Relaxed structures: HfWSbP

Biaxial strain was applied to HfWSbP in the (001) plane. Positive strain is tensile. Indices refer to the conventional cell of the ordered crystal (Imm2). The atoms and the rest of the lattice relaxed, so that the only stress is the imposed one.

HfWSbP (Imm2), relaxed in PBE (VASP):
{"group": "Imm2", "cell": {"a": 3.424, "b": 3.654, "c": 12.084}, "sites": [["Hf", "2a", 0, 0, 0.2659], ["P", "2a", 0, 0, 0.8361], ["Sb", "2b", 0, 0.5, 0.0803], ["W", "2b", 0, 0.5, 0.4829]]}

HfWSbP (Imm2), -2.4% biaxial strain in the (001) plane, relaxed in PBE (VASP):
{"group": "Imm2", "cell": {"a": 3.342, "b": 3.566, "c": 12.403}, "sites": [["Hf", "2a", 0, 0, 0.2646], ["P", "2a", 0, 0, 0.8376], ["Sb", "2b", 0, 0.5, 0.0813], ["W", "2b", 0, 0.5, 0.4817]]}

HfWSbP (Imm2), -1.2% biaxial strain in the (001) plane, relaxed in PBE (VASP):
{"group": "Imm2", "cell": {"a": 3.383, "b": 3.61, "c": 12.24}, "sites": [["Hf", "2b", 0, 0.5, 0.2653], ["P", "2b", 0, 0.5, 0.8369], ["Sb", "2a", 0, 0, 0.0808], ["W", "2a", 0, 0, 0.4823]]}

HfWSbP (Imm2), +1.2% biaxial strain in the (001) plane, relaxed in PBE (VASP):
{"group": "Imm2", "cell": {"a": 3.465, "b": 3.697, "c": 11.932}, "sites": [["Hf", "2a", 0, 0, 0.2664], ["P", "2a", 0, 0, 0.8355], ["Sb", "2b", 0, 0.5, 0.0797], ["W", "2b", 0, 0.5, 0.4836]]}

HfWSbP (Imm2), +2.4% biaxial strain in the (001) plane, relaxed in PBE (VASP):
{"group": "Imm2", "cell": {"a": 3.506, "b": 3.741, "c": 11.796}, "sites": [["Hf", "2b", 0, 0.5, 0.267], ["P", "2b", 0, 0.5, 0.835], ["Sb", "2a", 0, 0, 0.0792], ["W", "2a", 0, 0, 0.4841]]}

HfWSbP (Imm2), +2.4% biaxial strain in the (001) plane, other dimensions held, relaxed in PBE (VASP):
{"group": "Imm2", "cell": {"a": 3.506, "b": 3.741, "c": 12.084}, "sites": [["Hf", "2b", 0, 0.5, 0.267], ["P", "2b", 0, 0.5, 0.8362], ["Sb", "2a", 0, 0, 0.0792], ["W", "2a", 0, 0, 0.4827]]}
